Relaxed structures: Bi5Sb3O14

In Bi5Sb3O14, every Bi atom was replaced by P or As. Each began in the structure of Bi5Sb3O14, and the atoms and the lattice relaxed within its symmetry.

Bi5Sb3O14 (P-1), relaxed in PBEsol (VASP):
{"group": "P-1", "cell": {"a": 6.655, "b": 7.058, "c": 7.646, "alpha": 73.22, "beta": 88.85, "gamma": 75.83}, "sites": [["Bi", "1b", 0, 0, 0.5], ["Bi", "2i", 0.2681, 0.5257, 0.8703], ["Bi", "2i", 0.4781, 0.0047, 0.7562], ["O", "2i", 0.1065, 0.7005, 0.1364], ["O", "2i", 0.1083, 0.9097, 0.783], ["O", "2i", 0.1326, 0.6841, 0.5351], ["O", "2i", 0.2711, 0.0667, 0.0235], ["O", "2i", 0.2899, 0.0509, 0.4498], ["O", "2i", 0.472, 0.3411, 0.1352], ["O", "2i", 0.4842, 0.3687, 0.6911], ["Sb", "1a", 0, 0, 0], ["Sb", "2i", 0.2666, 0.512, 0.3705]]}
